Relaxed structures: NiSi

The amount of Fe in NiSi was varied, by putting it in place of one Ni atom in cells of 32, 16 and 8 atoms. In each cell the atoms and the lattice relaxed.

NiSi (Pnma), relaxed in PBE (VASP):
{"group": "Pnma", "cell": {"a": 5.197, "b": 3.341, "c": 5.631}, "sites": [["Ni", "4c", 0.008, 0.25, 0.8119], ["Si", "4c", 0.1792, 0.25, 0.4178]]}

NiSi (Pnma), relaxed in TPSS (VASP):
{"group": "Pnma", "cell": {"a": 5.145, "b": 3.324, "c": 5.542}, "sites": [["Ni", "4c", 0.0102, 0.25, 0.8148], ["Si", "4c", 0.177, 0.25, 0.4155]]}

Fe substituting for Ni in NiSi (Pnma), 6.25% Fe, relaxed in PBE (VASP):
32
Lattice="-5.217 0 -5.6957 5.2098 0 -5.6891 5.2134 -6.5773 0.0033" pbc="T T T"
Ni -0.058 -0.778 -10.298
Ni 2.562 -4.091 -9.614
Si 6.19 -5.755 -8.95
Si 0.912 -2.462 -8.991
Si 4.258 -4.103 -8.077
Si -0.955 -0.83 -8.081
Ni 2.646 -5.755 -7.454
Ni 2.635 -2.467 -7.465
Fe 7.858 -5.755 -7.443
Ni 5.23 -5.755 -6.764
Ni 0.038 -2.482 -6.771
Ni 5.251 -2.451 -6.768
Si 6.89 -4.131 -6.16
Si 1.677 -0.802 -6.163
Si 1.666 -4.108 -6.129
Si -3.547 -0.825 -6.132
Si 8.71 -5.755 -5.284
Si 3.543 -5.755 -5.215
Si -1.655 -2.469 -5.249
Si 3.559 -2.464 -5.246
Ni -0.055 -4.155 -4.606
Ni 5.19 -4.117 -4.615
Ni -0.024 -0.816 -4.618
Ni 2.567 -4.081 -3.932
Ni -2.647 -0.852 -3.935
Ni 2.566 -0.843 -3.921
Si 6.182 -5.755 -3.303
Si 0.916 -2.471 -3.299
Si 4.247 -4.145 -2.385
Si -0.967 -0.788 -2.388
Ni 2.639 -2.466 -1.772
Ni 5.275 -5.755 -1.073

Fe substituting for Ni in NiSi (Pnma), 12.5% Fe, relaxed in PBE (VASP):
16
Lattice="-5.2931 3.1699 -0.0096 5.2931 3.1699 0.0096 -0.0104 3.1699 -5.7944" pbc="T T T"
Si 3.566 7.132 -5.439
Si -1.677 7.132 -5.339
Ni -0.036 5.487 -4.684
Ni -0.036 8.777 -4.684
Ni -2.684 5.501 -4.014
Ni 2.609 5.593 -4.004
Si 0.998 3.962 -3.273
Si 0.942 7.132 -3.344
Si -1.003 2.353 -2.46
Si -1.003 5.571 -2.46
Ni -2.626 3.962 -1.807
Fe 2.683 3.962 -1.784
Ni 0.052 0.792 -1.103
Ni 0.021 3.962 -1.097
Si 1.702 2.391 -0.428
Si 1.702 5.534 -0.428

Fe substituting for Ni in NiSi (Pnma), 25% Fe, spin-polarized, relaxed in PBE (VASP):
8
Lattice="0 -3.098 0 -5.3126 0 -0.0068 -0.0073 0 -5.8723" pbc="T T T"
Si -1.715 -2.323 -5.505
Ni -0.029 -0.774 -4.734
Ni -2.683 -0.774 -4.079
Si -4.321 -2.323 -3.328
Si -1.02 -0.774 -2.513
Fe -2.628 -2.323 -1.815
Ni -5.278 -2.323 -1.125
Si -3.605 -0.774 -0.417
